Computed properties of Ti3MoIr4 (R-3m)

This crystal was built from Ti3TaCo4 (R-3m) by replacing Ta by Mo, then replacing Co by Ir.

How was it computed?
The geometry is from r2SCAN (VASP, 500 eV cutoff) under symmetry constraints. Values from PBEsol (VASP) and the machine-learned potential MACE-MPA-0 follow a separate relaxation.

Computing times, on virtual CPUs of a shared Intel Xeon server
Method | k-points | One run
r2SCAN (VASP) | 10×10×10 | not given
r2SCAN (GPAW) | 10×10×10 | 16 min on 8 CPUs
PBEsol (VASP) | 10×10×10 | not given
TM (VASP) | 10×10×10 | not given
MACE-MPA-0 | n/a | under 1 s on 1 CPU
One run is the wall time to compute the 8-atom cell from scratch, at fixed geometry with those k-points, plus any analysis of its bands, orbitals and charges, which differs between methods.

A machine-learned potential finds that this structure, once disturbed, distorts and gains at least 93 meV per atom. The density of states is a broadened average over interpolated bands, and can be 20% or more from the value at the Fermi level itself.

What does the calculation predict?
Property | r2SCAN | PBEsol | MACE-MPA-0
Formation energy (eV/atom) | −0.681 | −0.606 | −0.569
Volume per atom (Å³) | 15.07 | 14.76 | 15.21
Density of states at E_F (states/eV per atom) | 0.69 | 0.74 | n/a

It has no band gap in r2SCAN, and the states at the Fermi level are mainly Ir d, Ti d and Mo d.

What is known of its stability?
At 0 K, MACE-MPA-0 finds it unstable against strain.

Where are the atoms?
The crystal is trigonal (R-3m). Its primitive cell in fractional coordinates:
a, b, c = 4.341, 4.341, 7.801 Å; α, β, γ = 106.15°, 106.15°, 60°
Ti 0 0 0
Ti 0.2383 0.2383 0.715
Ti 0.7617 0.7617 0.285
Ir 0.1112 0.1112 0.3336
Ir 0.8888 0.8888 0.6664
Ir 0.3721 0.3721 0.1164
Ir 0.6279 0.6279 0.8836
Mo 0.5 0.5 0.5